Relaxed structures: I2Br

A uniaxial stress strained I2Br along [100]. Positive strain is tensile. The atoms and the rest of the lattice relaxed, so that the only stress is the imposed one.

I2Br (C2), relaxed in r2SCAN+D3(BJ) (VASP):
{"group": "C2", "cell": {"a": 7.016, "b": 5.557, "c": 12.758, "beta": 102.44}, "sites": [["Br", "4c", 0.1726, 0.3429, 0.3295], ["I", "2a", 0, 0.036, 0], ["I", "2b", 0, 0.3733, 0.5], ["I", "4c", 0.0764, 0.6936, 0.1737]]}

I2Br (C2), relaxed in rev-vdW-DF2 (VASP):
{"group": "C2", "cell": {"a": 6.884, "b": 5.436, "c": 12.84, "beta": 102.31}, "sites": [["Br", "4c", 0.1831, 0.3368, 0.3308], ["I", "2a", 0, 0.0498, 0], ["I", "2b", 0, 0.369, 0.5], ["I", "4c", 0.0794, 0.6949, 0.1738]]}

I2Br (C2), -1% uniaxial strain along [100], relaxed in r2SCAN+D3(BJ) (VASP):
{"group": "C2", "cell": {"a": 6.949, "b": 5.566, "c": 12.797, "beta": 102.4}, "sites": [["Br", "4c", 0.1737, 0.3442, 0.3297], ["I", "2a", 0, 0.0332, 0], ["I", "2b", 0, 0.3749, 0.5], ["I", "4c", 0.0768, 0.6929, 0.1738]]}

I2Br (C2), -1% uniaxial strain along [100], relaxed in rev-vdW-DF2 (VASP):
{"group": "C2", "cell": {"a": 6.815, "b": 5.456, "c": 12.862, "beta": 102.38}, "sites": [["Br", "4c", 0.1846, 0.338, 0.331], ["I", "2a", 0, 0.0469, 0], ["I", "2b", 0, 0.3704, 0.5], ["I", "4c", 0.0803, 0.6944, 0.174]]}

I2Br (C2), -0.5% uniaxial strain along [100], relaxed in r2SCAN+D3(BJ) (VASP):
{"group": "C2", "cell": {"a": 6.984, "b": 5.56, "c": 12.779, "beta": 102.41}, "sites": [["Br", "4c", 0.173, 0.3434, 0.3296], ["I", "2a", 0, 0.0347, 0], ["I", "2b", 0, 0.3741, 0.5], ["I", "4c", 0.0765, 0.6933, 0.1737]]}

I2Br (C2), -0.5% uniaxial strain along [100], relaxed in rev-vdW-DF2 (VASP):
{"group": "C2", "cell": {"a": 6.849, "b": 5.447, "c": 12.849, "beta": 102.35}, "sites": [["Br", "4c", 0.1839, 0.3374, 0.3309], ["I", "2a", 0, 0.0484, 0], ["I", "2b", 0, 0.3697, 0.5], ["I", "4c", 0.0799, 0.6947, 0.1739]]}

I2Br (C2), +0.5% uniaxial strain along [100], relaxed in r2SCAN+D3(BJ) (VASP):
{"group": "C2", "cell": {"a": 7.054, "b": 5.555, "c": 12.73, "beta": 102.48}, "sites": [["Br", "4c", 0.1721, 0.3421, 0.3294], ["I", "2a", 0, 0.0376, 0], ["I", "2b", 0, 0.3723, 0.5], ["I", "4c", 0.0762, 0.694, 0.1737]]}

I2Br (C2), +0.5% uniaxial strain along [100], relaxed in rev-vdW-DF2 (VASP):
{"group": "C2", "cell": {"a": 6.918, "b": 5.428, "c": 12.827, "beta": 102.28}, "sites": [["Br", "4c", 0.1825, 0.3362, 0.3307], ["I", "2a", 0, 0.0511, 0], ["I", "2b", 0, 0.3684, 0.5], ["I", "4c", 0.0792, 0.6951, 0.1737]]}

I2Br (C2), +1% uniaxial strain along [100], relaxed in r2SCAN+D3(BJ) (VASP):
{"group": "C2", "cell": {"a": 7.089, "b": 5.553, "c": 12.708, "beta": 102.5}, "sites": [["Br", "4c", 0.1717, 0.3415, 0.3293], ["I", "2a", 0, 0.0388, 0], ["I", "2b", 0, 0.3715, 0.5], ["I", "4c", 0.0761, 0.6944, 0.1738]]}

I2Br (C2), +1% uniaxial strain along [100], relaxed in rev-vdW-DF2 (VASP):
{"group": "C2", "cell": {"a": 6.952, "b": 5.42, "c": 12.816, "beta": 102.25}, "sites": [["Br", "4c", 0.182, 0.3358, 0.3307], ["I", "2a", 0, 0.0522, 0], ["I", "2b", 0, 0.3678, 0.5], ["I", "4c", 0.0788, 0.6953, 0.1737]]}

I2Br (C2), +1% uniaxial strain along [100], other dimensions held, relaxed in r2SCAN+D3(BJ) (VASP):
{"group": "C2", "cell": {"a": 7.089, "b": 5.56, "c": 12.755, "beta": 102.59}, "sites": [["Br", "4c", 0.171, 0.3427, 0.3296], ["I", "2a", 0, 0.0364, 0], ["I", "2b", 0, 0.373, 0.5], ["I", "4c", 0.0756, 0.6937, 0.1738]]}

I2Br (C2), +1% uniaxial strain along [100], other dimensions held, relaxed in rev-vdW-DF2 (VASP):
{"group": "C2", "cell": {"a": 6.952, "b": 5.435, "c": 12.848, "beta": 102.42}, "sites": [["Br", "4c", 0.1812, 0.3368, 0.331], ["I", "2a", 0, 0.0499, 0], ["I", "2b", 0, 0.369, 0.5], ["I", "4c", 0.0786, 0.6949, 0.1738]]}
